Trigonal RbIrBiO6 from first principles

RbIrBiO6 was derived from RbIrAsO6 (P312) by replacing As by Bi. Under r2SCAN, the cell relaxed in another spin state than its last run found. The relaxed state has a net moment of 0.0 μB per cell, against 2.8, and lies 0.199 eV per cell higher. The last r2SCAN run on this cell left a force of 0.52 eV/Å and a stress of 1.4 GPa, so it isn't at rest in the electronic state that this run found. That state may be a false one, with values that are far off.

r2SCAN: meta-GGA DFT (VASP), gave the structure
PBEsol: plane-wave DFT (VASP), relaxed for itself
MACE-MPA-0: machine-learned potential, relaxed for itself

Computing times, on virtual CPUs of a shared AMD EPYC server
Method | k-points | One run
r2SCAN (VASP) | 7×7×5 | not given
r2SCAN (GPAW) | 7×7×5 | 41 min on 8 CPUs
PBEsol (VASP) | 7×7×5 | not given
SCAN (VASP) | 7×7×5 | not given
OFR2 (VASP) | 7×7×5 | not given
HSE06 (VASP) | 4×4×3 | not given
MACE-MPA-0 | n/a | under 1 s on 1 CPU
One run is the wall time to compute the 9-atom cell from scratch, at fixed geometry with those k-points, plus any analysis of its bands, orbitals and charges, which differs between methods.

r2SCAN tends to overstate a metal's moments. r2SCAN often misses the gap of magnetic compounds like this one. The density of states is a broadened average over interpolated bands, and can be 20% or more from the value at the Fermi level itself. The spins were started parallel, and another order may lie lower.

Property | Method and value
Formation energy (eV/atom) | r2SCAN gives −0.984, MACE-MPA-0 gives −1.113
Spin moment per atom (μB) | r2SCAN gives 0.31, PBEsol gives 0.11
Volume per atom (Å³) | r2SCAN gives 18.03, MACE-MPA-0 gives 19.33
Bulk modulus (GPa) | MACE-MPA-0 gives 28
Density of states at E_F (states/eV per atom) | r2SCAN gives 0.38, PBEsol gives 0.65

It has no band gap in r2SCAN, and the states at the Fermi level are mainly O p and Ir d. The hybrid M06-SX in the program VASP has no result, as it failed a test of convergence.

At 0 K, MACE-MPA-0 finds no imaginary vibration in a supercell of 72 atoms.

The crystal is trigonal (P312). Its primitive cell in extended XYZ format, in Å:
9
Lattice="5.4904 0 0 -2.7452 4.7548 0 0 0 6.216" pbc="T T T"
O -0.674 4.591 4.209
O -0.894 1.876 4.209
O 1.568 3.042 4.209
O -1.568 3.042 2.007
O 0.674 4.591 2.007
O 0.894 1.876 2.007
Bi 2.745 1.585 3.108
Rb 0 0 0
Ir 0 3.17 3.108